Relaxed structures: Zn6WO8

Hydrostatic pressure was applied to Zn6WO8. The atoms and the lattice relaxed at each pressure.

Zn6WO8 (Fm-3m), at 2 GPa, relaxed in LDA:
{"group": "Fm-3m", "cell": {"a": 8.513}, "sites": [["O", "8c", 0.25, 0.25, 0.25], ["O", "24e", 0, 0, 0.2328], ["W", "4a", 0, 0, 0], ["Zn", "24d", 0, 0.25, 0.25]]}

Zn6WO8 (Fm-3m), at 4 GPa, relaxed in LDA:
{"group": "Fm-3m", "cell": {"a": 8.475}, "sites": [["O", "8c", 0.25, 0.25, 0.25], ["O", "24e", 0, 0, 0.2339], ["W", "4a", 0, 0, 0], ["Zn", "24d", 0, 0.25, 0.25]]}

Zn6WO8 (Fm-3m), at 6 GPa, relaxed in LDA:
{"group": "Fm-3m", "cell": {"a": 8.44}, "sites": [["O", "8c", 0.25, 0.25, 0.25], ["O", "24e", 0, 0, 0.2349], ["W", "4a", 0, 0, 0], ["Zn", "24d", 0, 0.25, 0.25]]}

Zn6WO8 (Fm-3m), at 8 GPa, relaxed in LDA:
{"group": "Fm-3m", "cell": {"a": 8.406}, "sites": [["O", "8c", 0.25, 0.25, 0.25], ["O", "24e", 0, 0, 0.236], ["W", "4a", 0, 0, 0], ["Zn", "24d", 0, 0.25, 0.25]]}
